Relaxed structures: Cd4SSe2Te

The amount of In in Cd4SSe2Te was varied, by putting it in place of one Cd atom (next to 2 S and 2 Se) in cells of 32, 16 and 8 atoms. In each cell the atoms and the lattice relaxed.

Cd4SSe2Te (Amm2), relaxed in revTPSS (VASP):
{"group": "Amm2", "cell": {"a": 4.379, "b": 8.764, "c": 12.373}, "sites": [["Cd", "2a", 0, 0, 0.5105], ["Cd", "2a", 0, 0, 0.9928], ["Cd", "4e", 0.5, 0.2339, 0.7486], ["S", "2b", 0.5, 0, 0.8758], ["Se", "4d", 0, 0.2461, 0.1252], ["Te", "2b", 0.5, 0, 0.3732]]}

In substituting for Cd (next to 2 S and 2 Se) in Cd4SSe2Te (Amm2), 6.25% In, relaxed in r2SCAN (VASP):
{"group": "Imm2", "cell": {"a": 8.77, "b": 17.548, "c": 12.396}, "sites": [["Cd", "2a", 0, 0, 0.4894], ["Cd", "2b", 0, 0.5, 0.007], ["Cd", "2b", 0, 0.5, 0.4921], ["Cd", "4d", 0, 0.2496, 0.4898], ["Cd", "4d", 0, 0.2509, 0.0066], ["Cd", "8e", 0.2316, 0.3738, 0.2496], ["Cd", "8e", 0.2344, 0.1254, 0.2534], ["In", "2a", 0, 0, 0.0064], ["S", "4d", 0, 0.1264, 0.1257], ["S", "4d", 0, 0.3751, 0.1222], ["Se", "4c", 0.2465, 0.5, 0.8748], ["Se", "4c", 0.2498, 0.5, 0.3727], ["Se", "8e", 0.2467, 0.2494, 0.8751], ["Te", "4d", 0, 0.1247, 0.6271], ["Te", "4d", 0, 0.3745, 0.6275]]}

In substituting for Cd (next to 2 S and 2 Se) in Cd4SSe2Te (Amm2), 6.25% In, relaxed in PBEsol (VASP):
{"group": "Imm2", "cell": {"a": 8.697, "b": 17.397, "c": 12.291}, "sites": [["Cd", "2a", 0, 0, 0.4892], ["Cd", "2b", 0, 0.5, 0.0075], ["Cd", "2b", 0, 0.5, 0.4928], ["Cd", "4d", 0, 0.2494, 0.4897], ["Cd", "4d", 0, 0.2511, 0.0066], ["Cd", "8e", 0.2315, 0.3736, 0.2496], ["Cd", "8e", 0.2342, 0.1252, 0.2531], ["In", "2a", 0, 0, 0.0062], ["S", "4d", 0, 0.1264, 0.1254], ["S", "4d", 0, 0.3751, 0.1224], ["Se", "4c", 0.2462, 0.5, 0.8749], ["Se", "4c", 0.2495, 0.5, 0.3727], ["Se", "8e", 0.2465, 0.2496, 0.875], ["Te", "4d", 0, 0.1246, 0.6273], ["Te", "4d", 0, 0.3742, 0.6277]]}

In substituting for Cd (next to 2 S and 2 Se) in Cd4SSe2Te (Amm2), 12.5% In, relaxed in r2SCAN (VASP):
16
Lattice="4.4175 -4.389 6.2141 -4.4175 4.389 6.2141 -4.4175 -4.389 -6.2141" pbc="T T T"
Te -2.214 -4.389 -1.572
Cd 0 -4.389 0.109
Se 0 -6.589 1.584
Se -4.417 -2.164 1.561
Se 0 -2.189 1.584
Cd -2.22 -6.439 3.085
Cd -2.22 -2.339 3.085
Te -2.204 0 4.642
S -2.173 -4.389 4.659
S 2.173 -4.389 4.659
Cd 0 -4.389 6.124
Cd 0 0 6.345
Se 0 -2.225 7.775
Cd -2.197 -2.05 9.3
Cd -2.197 2.05 9.3
In 0 0 12.329

In substituting for Cd (next to 2 S and 2 Se) in Cd4SSe2Te (Amm2), 12.5% In, relaxed in PBEsol (VASP):
16
Lattice="4.3765 -4.3544 6.1629 -4.3765 4.3544 6.1629 -4.3765 -4.3544 -6.1629" pbc="T T T"
Te -2.196 -4.354 -1.564
Cd 0 -4.354 0.1
Se -4.377 -2.145 1.545
Se 0 -6.531 1.573
Se 0 -2.178 1.573
Cd -2.203 -6.386 3.062
Cd -2.203 -2.323 3.062
S -2.157 -4.354 4.622
S 2.157 -4.354 4.622
Te -2.18 0 4.598
Cd 0 -4.354 6.072
Cd 0 0 6.294
Se 0 -2.21 7.708
Cd -2.173 -2.031 9.225
Cd -2.173 2.031 9.225
In 0 0 12.236

In substituting for Cd (next to 2 S and 2 Se) in Cd4SSe2Te (Amm2), 25% In, relaxed in r2SCAN (VASP):
8
Lattice="4.6186 0 0 0 4.3701 6.0616 0 -4.3701 6.0616" pbc="T T T"
Te 2.309 0 4.598
Cd 0 0 6.19
Se 0 -2.23 7.636
Se 0 2.23 7.636
Cd 2.309 -2.061 9.05
Cd 2.309 2.061 9.05
S 2.309 0 10.62
In 0 0 11.898

In substituting for Cd (next to 2 S and 2 Se) in Cd4SSe2Te (Amm2), 25% In, relaxed in PBEsol (VASP):
8
Lattice="4.5016 0 0 0 4.3585 6.1048 0 -4.3585 6.1048" pbc="T T T"
Te 2.251 0 4.586
Cd 0 0 6.213
Se 0 -2.19 7.68
Se 0 2.19 7.68
Cd 2.251 -2.041 9.127
Cd 2.251 2.041 9.127
S 2.251 0 10.681
In 0 0 12.059

In substituting for Cd (next to 2 S and 2 Se) in Cd4SSe2Te (Amm2), 25% In, relaxed in revTPSS (VASP):
8
Lattice="4.6262 0 0 0 4.3786 6.0721 0 -4.3786 6.0721" pbc="T T T"
Te 2.313 0 4.609
Cd 0 0 6.2
Se 0 -2.233 7.652
Se 0 2.233 7.652
Cd 2.313 -2.072 9.065
Cd 2.313 2.072 9.065
S 2.313 0 10.633
In 0 0 11.917
